Crystal record: Sc2ZnSiO6 (P21/c)

The starting structure is that of ScAlO3 (Pnma), with Al replaced by equal parts of Zn and Si in one ordered arrangement.

Structure relaxed by PBEsol in the program VASP. Also run on that structure: the hybrid HSEsol (VASP). Relaxed separately: the machine-learned potential SevenNet-0+D3(BJ).

Computing times, on virtual CPUs of a shared Intel Xeon server
Method | k-points | One run
PBEsol (VASP) | 6×4×3 | not given
r2SCAN (Quantum ESPRESSO) | 6×4×3 | 12 min on 16 CPUs
HSEsol (VASP) | 3×3×2 | not given
SevenNet-0+D3(BJ) | n/a | 1.1 s on 1 CPU
One run is the wall time to compute the 20-atom cell from scratch, at fixed geometry with those k-points, plus any analysis of its bands, orbitals and charges, which differs between methods.

The crystal is monoclinic (P21/c). Its primitive cell in extended XYZ format, in Å:
20
Lattice="4.9406 0 -0.0003 0 5.2838 0 -4.8267 0 7.3173" pbc="T T T"
O 3.919 0.924 0.425
O -3.185 1.512 6.751
O -1.392 3.566 3.233
O 0.886 4.154 4.225
O -3.805 4.36 6.892
O 3.299 3.772 0.566
O 1.506 1.718 4.084
O -0.772 1.13 3.092
O -0.581 2.332 5.316
O 1.833 0.31 1.657
O -1.719 4.974 5.66
O 0.695 2.952 2.001
Si 2.47 0 0
Si 0.057 2.642 3.659
Sc 2.629 2.263 1.863
Sc 0.216 0.379 5.521
Sc -0.102 4.905 1.796
Sc -2.515 3.021 5.454
Zn 0 2.642 0
Zn -2.413 0 3.659

Property | Method and value
Band gap (eV) | PBEsol gives 4.26, HSEsol gives 6.24
Formation energy (eV/atom) | PBEsol gives −2.940, SevenNet-0+D3(BJ) gives −2.924
Volume per atom (Å³) | PBEsol gives 9.55, SevenNet-0+D3(BJ) gives 9.76
Bulk modulus (GPa) | SevenNet-0+D3(BJ) gives 183
Harmonic-mean electron mass (m_e) | PBEsol gives 2.092

In PBEsol the gap is nearly direct; the valence edge is mainly O p and Zn d; the conduction edge is mainly Sc d.

At 0 K, SevenNet-0+D3(BJ) finds no imaginary vibration in a supercell of 80 atoms.